Relaxed structures: PtSeTe

Shear strain was applied to PtSeTe between [010] and [001]. The strain is the decrease of the right angle between them, in hundredths of a radian. Indices refer to the conventional cell of the ordered crystal (C2/m). On the hexagonal axes of the simpler crystal in which Se and Te aren't told apart, [001] is of the type <10-10> and [010] is of the type <11-20>. Only the atoms relaxed in the strained cells.

PtSeTe (C2/m), relaxed in r2SCAN+D3(BJ) (our DFT code):
{"group": "C2/m", "cell": {"a": 12.535, "b": 3.891, "c": 6.703, "beta": 121.71}, "sites": [["Pt", "2a", 0, 0, 0], ["Pt", "2d", 0, 0.5, 0.5], ["Se", "4i", 0.1129, 0.5, 0.2804], ["Te", "4i", 0.1371, 0, 0.7989]]}

PtSeTe (C2/m), relaxed in LDA (VASP):
{"group": "C2/m", "cell": {"a": 12.021, "b": 3.886, "c": 6.721, "beta": 122.62}, "sites": [["Pt", "2a", 0, 0, 0], ["Pt", "2d", 0, 0.5, 0.5], ["Se", "4i", 0.1176, 0.5, 0.2822], ["Te", "4i", 0.1406, 0, 0.8001]]}

PtSeTe (C2/m), relaxed in HSE06+D3(BJ) (our DFT code):
{"group": "C2/m", "cell": {"a": 11.919, "b": 3.856, "c": 6.674, "beta": 122.95}, "sites": [["Pt", "2a", 0, 0, 0], ["Pt", "2d", 0, 0.5, 0.5], ["Se", "4i", 0.1191, 0.5, 0.285], ["Te", "4i", 0.1419, 0, 0.8014]]}

PtSeTe (C2/m), +0.75% shear strain between [010] and [001], relaxed in r2SCAN+D3(BJ) (our DFT code):
{"group": "P-1", "cell": {"a": 3.891, "b": 6.551, "c": 6.613, "alpha": 108.13, "beta": 106.87, "gamma": 107.05}, "sites": [["Pt", "1a", 0, 0, 0], ["Pt", "1g", 0, 0.5, 0.5], ["Se", "2i", 0.3337, 0.9456, 0.7198], ["Te", "2i", 0.3391, 0.4754, 0.2011]]}

PtSeTe (C2/m), +0.75% shear strain between [010] and [001], relaxed in rVV10 (our DFT code):
{"group": "P-1", "cell": {"a": 3.977, "b": 6.639, "c": 6.749, "alpha": 107.65, "beta": 106.9, "gamma": 107.2}, "sites": [["Pt", "1a", 0, 0, 0], ["Pt", "1g", 0, 0.5, 0.5], ["Se", "2i", 0.3353, 0.9491, 0.7197], ["Te", "2i", 0.3412, 0.4776, 0.203]]}

PtSeTe (C2/m), +0.75% shear strain between [010] and [001], relaxed in HSE06+D3(BJ) (our DFT code):
{"group": "P-1", "cell": {"a": 3.856, "b": 6.259, "c": 6.359, "alpha": 105.0, "beta": 107.4, "gamma": 107.71}, "sites": [["Pt", "1a", 0, 0, 0], ["Pt", "1g", 0, 0.5, 0.5], ["Se", "2i", 0.335, 0.9529, 0.715], ["Te", "2i", 0.3413, 0.4823, 0.1984]]}

PtSeTe (C2/m), +0.75% shear strain between [010] and [001], relaxed in LDA (SIESTA):
{"group": "P-1", "cell": {"a": 3.882, "b": 6.381, "c": 6.5, "alpha": 106.27, "beta": 107.13, "gamma": 107.48}, "sites": [["Pt", "1a", 0, 0, 0], ["Pt", "1g", 0, 0.5, 0.5], ["Se", "2i", 0.3363, 0.9542, 0.7157], ["Te", "2i", 0.3418, 0.4828, 0.1986]]}

PtSeTe (C2/m), +1.5% shear strain between [010] and [001], relaxed in r2SCAN+D3(BJ) (our DFT code):
{"group": "P-1", "cell": {"a": 3.891, "b": 6.544, "c": 6.606, "alpha": 108.3, "beta": 106.66, "gamma": 106.84}, "sites": [["Pt", "1a", 0, 0, 0], ["Pt", "1g", 0, 0.5, 0.5], ["Se", "2i", 0.3347, 0.9456, 0.7197], ["Te", "2i", 0.34, 0.4754, 0.2011]]}

PtSeTe (C2/m), +1.5% shear strain between [010] and [001], relaxed in rVV10 (our DFT code):
{"group": "P-1", "cell": {"a": 3.977, "b": 6.631, "c": 6.742, "alpha": 107.83, "beta": 106.68, "gamma": 107.0}, "sites": [["Pt", "1a", 0, 0, 0], ["Pt", "1g", 0, 0.5, 0.5], ["Se", "2i", 0.3362, 0.9491, 0.7197], ["Te", "2i", 0.3422, 0.4776, 0.203]]}

PtSeTe (C2/m), +1.5% shear strain between [010] and [001], relaxed in HSE06+D3(BJ) (our DFT code):
{"group": "P-1", "cell": {"a": 3.856, "b": 6.251, "c": 6.352, "alpha": 105.18, "beta": 107.18, "gamma": 107.5}, "sites": [["Pt", "1a", 0, 0, 0], ["Pt", "1g", 0, 0.5, 0.5], ["Se", "2i", 0.336, 0.9529, 0.715], ["Te", "2i", 0.3422, 0.4823, 0.1984]]}

PtSeTe (C2/m), +1.5% shear strain between [010] and [001], relaxed in LDA (SIESTA):
{"group": "P-1", "cell": {"a": 3.882, "b": 6.374, "c": 6.493, "alpha": 106.45, "beta": 106.92, "gamma": 107.27}, "sites": [["Pt", "1a", 0, 0, 0], ["Pt", "1g", 0, 0.5, 0.5], ["Se", "2i", 0.3376, 0.9543, 0.7157], ["Te", "2i", 0.343, 0.4828, 0.1986]]}

PtSeTe (C2/m), +2.25% shear strain between [010] and [001], relaxed in r2SCAN+D3(BJ) (our DFT code):
{"group": "P-1", "cell": {"a": 3.891, "b": 6.537, "c": 6.598, "alpha": 108.48, "beta": 106.45, "gamma": 106.64}, "sites": [["Pt", "1a", 0, 0, 0], ["Pt", "1g", 0, 0.5, 0.5], ["Se", "2i", 0.3357, 0.9456, 0.7197], ["Te", "2i", 0.3409, 0.4753, 0.2011]]}

PtSeTe (C2/m), +2.25% shear strain between [010] and [001], relaxed in rVV10 (our DFT code):
{"group": "P-1", "cell": {"a": 3.977, "b": 6.624, "c": 6.734, "alpha": 108.01, "beta": 106.47, "gamma": 106.79}, "sites": [["Pt", "1a", 0, 0, 0], ["Pt", "1g", 0, 0.5, 0.5], ["Se", "2i", 0.337, 0.9491, 0.7197], ["Te", "2i", 0.3432, 0.4776, 0.203]]}

PtSeTe (C2/m), +2.25% shear strain between [010] and [001], relaxed in LDA (VASP):
{"group": "P-1", "cell": {"a": 3.886, "b": 6.295, "c": 6.42, "alpha": 105.61, "beta": 106.89, "gamma": 107.28}, "sites": [["Pt", "1a", 0, 0, 0], ["Pt", "1g", 0, 0.5, 0.5], ["Se", "2i", 0.3386, 0.953, 0.7177], ["Te", "2i", 0.3436, 0.4811, 0.2]]}

PtSeTe (C2/m), +2.25% shear strain between [010] and [001], relaxed in HSE06+D3(BJ) (our DFT code):
{"group": "P-1", "cell": {"a": 3.856, "b": 6.244, "c": 6.344, "alpha": 105.36, "beta": 106.96, "gamma": 107.29}, "sites": [["Pt", "1a", 0, 0, 0], ["Pt", "1g", 0, 0.5, 0.5], ["Se", "2i", 0.3371, 0.9529, 0.715], ["Te", "2i", 0.3431, 0.4823, 0.1985]]}
